Monoclinic NbVO5 from first principles

This crystal was modelled from V2O5 (P21/m) by replacing 50% of the V by Nb in an ordered pattern.

Method
VASP relaxed the cell in HSE06+D3, with PBE PAW potentials (O, V_sv, Nb_sv), a 520 eV cutoff, Gaussian smearing of 0.02 eV, 25% exact exchange screened at 0.2 1/Å, and energies, forces and stresses corrected to twice the k-points along each axis by r2SCAN's change. A copy was also relaxed with r2SCAN+D3(BJ) (VASP) and the machine-learned potential PET-OMAD-S+D3(BJ).

Computing times, on virtual CPUs of a shared Intel Xeon server
Method | k-points | One run
HSE06+D3 (VASP) | 2×4×2 | 11 min on 16 CPUs
r2SCAN+D3(BJ) (VASP) | 4×7×3 | 3.9 min on 2 CPUs
r2SCAN+rVV10 (VASP) | 4×7×3 | 12 min on 1 CPU
MS1 (VASP) | 4×7×3 | 9.6 min on 1 CPU
DD-r2SCANH (VASP) | 2×4×2 | 5 min on 16 CPUs
PET-OMAD-S+D3(BJ) | n/a | under 1 s on 1 CPU
One run is the wall time to compute the 14-atom cell from scratch, at fixed geometry with those k-points, plus any analysis of its bands, orbitals and charges, which differs between methods. One run of DD-r2SCANH (VASP) leaves out the run for its permittivity. Semilocal runs correct the energies, forces and stresses of HSE06+D3 (VASP) for a coarse k-mesh, and a single run's time leaves them out.

HSE06+D3 (VASP): In tests on layered crystals, this functional mostly had a layer's own lattice within 1%, but put the layers 2 to 3% too far apart. The HSE06+D3 k-mesh is coarse, which can put its gap about 0.1 eV off.

Properties
Method | Band gap (eV) | Formation energy (eV/atom) | Volume per atom (Å³) | Bulk modulus (GPa)
HSE06+D3 | 3.43 | n/a | 12.32 | n/a
r2SCAN+D3(BJ) | 2.15 | −2.642 | 11.93 | n/a
PET-OMAD-S+D3(BJ) | n/a | n/a | 11.50 | 59

In HSE06+D3 the gap is indirect; the valence edge is mainly O p; the conduction edge is mainly V d and Nb d.

Stability
At 0 K, PET-OMAD-S+D3(BJ) finds no imaginary vibration in a supercell of 28 atoms. Its HSE06+D3 energy of mixing from V2O5 and Nb2O5 in the P21/m structure is +30 meV/atom.

Structure
The crystal is monoclinic (P21/m). Its primitive cell in fractional coordinates:
a, b, c = 6.45, 3.651, 7.324 Å; α, β, γ = 90°, 89.57°, 90°
O 0.0349 0.75 0.2103
O 0.9651 0.25 0.7897
O 0.2654 0.75 0.6847
O 0.7346 0.25 0.3153
O 0.4175 0.75 0.3272
O 0.5825 0.25 0.6728
O 0.6769 0.75 0.994
O 0.3231 0.25 0.006
O 0.8627 0.75 0.534
O 0.1373 0.25 0.466
V 0.176 0.75 0.3991
V 0.824 0.25 0.6009
Nb 0.7168 0.75 0.2214
Nb 0.2832 0.25 0.7786